Relaxed structures: CdZn3O4

In CdZn3O4, every Zn atom was replaced by Mg or Cu. Each began in the structure of CdZn3O4, and the atoms and the lattice relaxed within its symmetry.

CdMg3O4 (R-3m), relaxed in PBEsol (VASP):
{"group": "R-3m", "cell": {"a": 3.055, "c": 30.464}, "sites": [["Cd", "3b", 0, 0, 0.5], ["Mg", "3a", 0, 0, 0], ["Mg", "6c", 0, 0, 0.2542], ["O", "6c", 0, 0, 0.1169], ["O", "6c", 0, 0, 0.3728]]}

CdCu3O4 (R-3m), unstable to distortion according to a learned potential, relaxed in PBEsol (VASP):
{"group": "R-3m", "cell": {"a": 3.051, "c": 29.894}, "sites": [["Cd", "3b", 0, 0, 0.5], ["Cu", "3a", 0, 0, 0], ["Cu", "6c", 0, 0, 0.2554], ["O", "6c", 0, 0, 0.1155], ["O", "6c", 0, 0, 0.3711]]}
